Ta2TiNi6Al3 (Immm)

This crystal was modelled from TiCo2Al (Fm-3m) by replacing Co by Ni, then replacing 66.7% of the Ti by Ta in an ordered pattern.

How was it computed?
The geometry is from r2SCAN (500 eV cutoff) under symmetry constraints. Values from the hybrid HSE06 and PBEsol follow a separate relaxation.

Computing times, on virtual CPUs of a shared AMD EPYC server
Method | k-points | One run
r2SCAN | 8×8×8 | 2.2 min on 1 CPU
PBEsol | 8×8×8 | 81 s on 1 CPU
r2SCAN (second run) | 8×8×8 | 2 min on 1 CPU
HSE06 | 8×8×8 | 77 s on 16 CPUs
One run is the wall time to compute the 12-atom cell from scratch, at fixed geometry with those k-points, plus any analysis of its bands, orbitals and charges, which differs between methods.

The properties listed below are for a state with no moment on Ni. HSE06 tends to make a metal's bands too wide and its moments too large, so a GGA is often nearer to measurement. The density of states is a broadened average over interpolated bands, and can be 20% or more from the value at the Fermi level itself.

Where are the atoms?
The crystal is orthorhombic (Immm). Its primitive cell in POSCAR format:
Ta2TiNi6Al3
1.0
0 -2.9581 2.9581
-5.8922 0 0
-2.9461 -2.9609 -5.919
Al Ta Ti Ni
3 2 1 6
Direct
0.6667 0.8333 0.3333
0.0014 0.4986 0.0029
0.3319 0.1681 0.6638
0.9999 0.0001 0.9998
0.3334 0.6666 0.6669
0.6667 0.3333 0.3333
0.8329 0.9172 0.6658
0.1667 0.5848 0.3333
0.5004 0.2497 0.0009
0.5004 0.7494 0.0009
0.8329 0.417 0.6658
0.1667 0.0818 0.3333

What is known of its stability?
At 0 K, PBEsol finds a vibration that is very soft or unstable.

What does the calculation predict?
Method | Formation energy (eV/atom) | Volume per atom (Å³) | Bulk modulus (GPa) | Density of states within 0.4 eV of E_F (states/eV per atom)
r2SCAN | −0.529 | 12.90 | n/a | 0.67
HSE06 | −0.534 | 12.88 | n/a | 0.48
PBEsol | −0.529 | 12.79 | 197 | 0.70

It has no band gap in r2SCAN, and the states at the Fermi level are mainly Ni d and Ta d. It has none in HSE06 either. The force field EAM disagrees on the volume per atom, giving 13.81 Å³.